Computed properties of Ti2IClBr4 (Pm)

This crystal was modelled from ZrIBr2 (Ama2) by replacing 50% of the I by Cl in an ordered pattern, then replacing Zr by Ti.

Method
We optimised the atoms and lattice with plane-wave r2SCAN+D3(BJ) in our DFT code, keeping the symmetry. For comparison we relaxed it with the hybrid HSE06+D3(BJ) (our DFT code) and rVV10 (our DFT code).

Computing times, on virtual CPUs of a shared AMD EPYC server
Method | k-points | One run
r2SCAN+D3(BJ) (our DFT code) | 6×7×7 | 2.8 min on 1 CPU
rVV10 (our DFT code) | 6×7×7 | 1.8 min on 1 CPU
r2SCAN (our DFT code) | 6×7×7 | 95 s on 1 CPU
MGGAC (VASP) | 6×7×7 | not given
HSE06+D3(BJ) (our DFT code) | 3×3×3 | 64 s on 1 CPU
PBEsol+DMFT (w2dynamics) | 6×6×6 | not given
One run is the wall time to compute the 8-atom cell from scratch, at fixed geometry with those k-points, plus any analysis of its bands, orbitals and charges, which differs between methods. Semilocal runs correct the energies, forces and stresses of HSE06+D3(BJ) (our DFT code) for a coarse k-mesh, and a single run's time leaves them out. DMFT's k-points and times are for primitive cells, which can have fewer atoms, and one run covers its bands and all the iterations of its loop.

Spin-orbit coupling is left out of the properties listed below, though the crystal holds I. The formation energy's elemental references include the Br2 molecule and the I2 molecule. HSE06+D3(BJ) (our DFT code): In tests on layered crystals, this functional made a layer's own lattice about 1% too small, and put the layers about 3% too close. The HSE06+D3(BJ) k-mesh is coarse, which can put its gap about 0.05 eV off.

Structure
The crystal is monoclinic (Pm). Its primitive cell in JSON:
{"lattice_angstrom": [[5.9878, 0.0, 0.0], [0.0, 3.4974, 5.9032], [0.0, -3.2, 5.7397]], "species": ["Br", "Br", "Br", "Br", "Ti", "Ti", "Cl", "I"], "fractional": [[0.75, 0.3121, 0.0015], [0.25, 0.9985, 0.3045], [0.75, 0.6929, 0.3238], [0.25, 0.2954, 0.6865], [0.976, 0.002, 0.9977], [0.524, 0.002, 0.9977], [0.75, 0.0158, 0.6935], [0.25, 0.6745, 0.988]]}

Stability
At 0 K, r2SCAN+D3(BJ) finds no imaginary vibration at the zone centre.

Properties
Property | r2SCAN+D3(BJ) | HSE06+D3(BJ) | rVV10
Band gap (eV) | 0.46 | 1.52 | 0.03
Formation energy (eV/atom) | −1.612 | −1.583 | −1.506
Volume per atom (Å³) | 29.16 | 27.56 | 28.98
Bulk modulus (GPa) | n/a | n/a | 17

In r2SCAN+D3(BJ) the valence edge is mainly Ti d; the conduction edge is mainly Ti d. Dynamical mean-field theory (PBEsol+DMFT in w2dynamics; U = 4.6 eV and J = 0.57 eV on Ti d; a static U of 3 eV on Br p and 4 eV on Cl p and 3 eV on I p) describes the paramagnet at 600 K. Such results depend on U and J, and some true Mott insulators stay metals. The paramagnet is a metal whose quasiparticles are damped, so its mass enhancement is rough. It has a mass enhancement of 1.7 and no large unscreened d moment.